Trigonal Be2Zn5S5Te2 from first principles

Be2Zn5S5Te2 was modelled from Cd2Zn5S5Te2 (R3m; itself made from ZnS by substitution) by replacing Cd by Be.

The DFT code relaxed the cell in r2SCAN, with the DFT code's soft PAW datasets, plane waves to 500 eV, Gaussian smearing of 0.02 eV. A copy was also relaxed with the hybrid HSE06 and PBEsol.

Computing times, on virtual CPUs of a shared Intel Xeon server
Method | k-points | One run
r2SCAN | 7×7×7 | 2.1 min on 2 CPUs
PBEsol | 7×7×7 | 2.9 min on 1 CPU
r2SCANh+SOC | 4×4×4 | 5.7 min on 16 CPUs
HSE06 | 4×4×4 | 99 s on 4 CPUs
One run is the wall time to compute the 14-atom cell from scratch, at fixed geometry with those k-points, plus any analysis of its bands, orbitals and charges, which differs between methods. Semilocal runs correct the energies, forces and stresses of r2SCANh+SOC and HSE06 for a coarse k-mesh, and a single run's time leaves them out.

Spin-orbit coupling is left out of the properties listed below, though the crystal holds Te. The formation energy's elemental references include the S8 molecule. The HSE06 k-mesh is coarse, which can put its gap about 0.1 eV off.

Property | r2SCAN | HSE06 | PBEsol
Band gap (eV) | 0.82 | 1.25 | 0.27
Formation energy (eV/atom) | −0.792 | −0.780 | −0.645
Volume per atom (Å³) | 20.58 | 20.78 | 20.13
Bulk modulus (GPa) | n/a | n/a | 70
Harmonic-mean electron mass (m_e) | 0.221 | 0.220 | n/a
Harmonic-mean hole mass (m_e) | 0.33 | 0.32 | n/a

In r2SCAN the gap is direct; the valence edge is mainly Te p; the conduction edge is mainly Zn s and S s.

At 0 K, r2SCAN finds no imaginary vibration at the zone centre.

The crystal is trigonal (R3m). Its primitive cell in POSCAR format:
Be2Zn5S5Te2
1.0
-3.8647 0 0
1.9323 -3.3469 0
1.9323 1.1156 22.2721
S Zn Be Te
5 5 2 2
Direct
0.943 0.4715 0.4145
0.7027 0.8513 0.554
0.1171 0.5586 0.6757
0.8765 0.9383 0.8148
0.6244 0.3122 0.9366
0.9807 0.9903 0.971
0.428 0.714 0.142
0.8742 0.4371 0.3113
0.6328 0.8164 0.4492
0.8068 0.9034 0.7101
0.0545 0.5273 0.5818
0.5617 0.2809 0.8426
0.0591 0.0295 0.0886
0.5052 0.7526 0.2578

Be has 4 S at 2.09 to 2.32 Å.